Computed properties of Ca4Zn2N2BiSb (P4/mmm)

Ca4Zn2N2BiSb was derived from Ca2ZnNSb (P4/mmm) by replacing 50% of the Sb by Bi in an ordered pattern, then rearranging the Bi and Sb atoms into a pattern of space group P4/mmm.

Method
We optimised the atoms and lattice with plane-wave r2SCAN in VASP, keeping the symmetry. For comparison we relaxed it with PBEsol (VASP), the machine-learned potential MACE-MPA-0 and TM (VASP).

Computing times, on virtual CPUs of a shared AMD EPYC server
Method | k-points | One run
r2SCAN (VASP) | 5×5×9 | not given
r2SCAN (GPAW) | 5×5×9 | 45 min on 8 CPUs
PBEsol (VASP) | 5×5×9 | not given
TM (VASP) | 5×5×9 | not given
HSE06 (VASP) | 6×6×8 | not given
MACE-MPA-0 | n/a | under 1 s on 1 CPU
One run is the wall time to compute the 10-atom cell from scratch, at fixed geometry with those k-points, plus any analysis of its bands, orbitals and charges, which differs between methods. HSE06 (VASP) takes its exact exchange from every second k-point along each axis.

TM is Tao and Mo's meta-GGA, which comes from an expansion of the density matrix. The density of states is a broadened average over interpolated bands, and can be 20% or more from the value at the Fermi level itself. The k-mesh alone can make changes of about 3% in the density of states, so its trend here is hardly resolved.

Structure
data_Ca4Zn2N2BiSb
_symmetry_space_group_name_H-M 'P4/mmm'
_symmetry_Int_Tables_number 123
_cell_length_a 7.114
_cell_length_b 7.114
_cell_length_c 4.044
_cell_angle_alpha 90
_cell_angle_beta 90
_cell_angle_gamma 90
loop_
_atom_site_label
_atom_site_fract_x
_atom_site_fract_y
_atom_site_fract_z
N1 0 0.5 0.5
Ca1 0.2467 0.2467 0.5
Zn1 0 0.5 0
Bi1 0.5 0.5 0
Sb1 0 0 0

Properties
Property | Method and value
Formation energy (eV/atom) | r2SCAN gives −0.848, PBEsol gives −0.766, MACE-MPA-0 gives −0.743, TM gives −0.724
Volume per atom (Å³) | r2SCAN gives 20.46, PBEsol gives 19.87, MACE-MPA-0 gives 21.01, TM gives 20.14
Bulk modulus (GPa) | MACE-MPA-0 gives 57
Density of states at E_F (states/eV per atom) | r2SCAN gives 0.09, PBEsol gives 0.10, TM gives 0.10
Shear modulus (GPa) | MACE-MPA-0 gives 37
Debye temperature from elasticity (K) | MACE-MPA-0 gives 320
Highest phonon at Γ (cm⁻¹) | MACE-MPA-0 gives 508

It has no band gap in r2SCAN. It has none in HSE06 either.

Stability
At 0 K, local-orbital PBEsol in the program SIESTA finds no imaginary vibration at the zone centre.